Tetragonal Sr2AlTaO6 from first principles

Sr2AlTaO6 was modelled from Sr2GaTaO6 (I4/m) by rearranging the Ga and Ta atoms into a pattern of space group P4/mcc, then replacing Ga by Al.

Method
VASP relaxed the cell in PBEsol, with PBE PAW potentials (O, Al, Sr_sv, Ta_pv), a 520 eV cutoff, Gaussian smearing of 0.02 eV. That geometry also served for the hybrid HSE06@PBE (GPAW). A copy was also relaxed with the machine-learned potential SevenNet-l3i5.

Computing times, on virtual CPUs of a shared server
Method | k-points | One run
PBEsol (VASP) | 4×4×3 | not given
HSE06@PBE (GPAW) | 2×2×2 | 4.2 min on 4 CPUs
SevenNet-l3i5 | n/a | 2 s on 1 CPU
One run is the wall time to compute the 20-atom cell from scratch, at fixed geometry with those k-points, plus any analysis of its bands, orbitals and charges, which differs between methods.

Structure
data_Sr2AlTaO6
_symmetry_space_group_name_H-M 'P4/mcc'
_symmetry_Int_Tables_number 124
_cell_length_a 5.472
_cell_length_b 5.472
_cell_length_c 7.929
_cell_angle_alpha 90
_cell_angle_beta 90
_cell_angle_gamma 90
loop_
_atom_site_label
_atom_site_fract_x
_atom_site_fract_y
_atom_site_fract_z
O1 0.2716 0.2336 0
O2 0.5 0.5 0.25
O3 0 0 0.25
Al1 0.5 0.5 0
Ta1 0 0 0
Sr1 0 0.5 0.25

Stability
At 0 K, SevenNet-l3i5 finds no imaginary vibration in a supercell of 80 atoms.

Properties
Property | Method and value
Band gap (eV) | PBEsol gives 2.75, HSE06@PBE gives 4.62
Formation energy (eV/atom) | PBEsol gives −3.156, SevenNet-l3i5 gives −3.029
Volume per atom (Å³) | PBEsol gives 11.87, SevenNet-l3i5 gives 12.28
Bulk modulus (GPa) | SevenNet-l3i5 gives 166
Harmonic-mean electron mass (m_e) | PBEsol gives 0.827

In PBEsol the gap is nearly direct in this ordered cell; the valence edge is mainly O p; the conduction edge is mainly Ta d and O p.

Experiment
A sample of this composition has been made, with a cell that fits Fm-3m (quoted by Bhalla et al., 1995).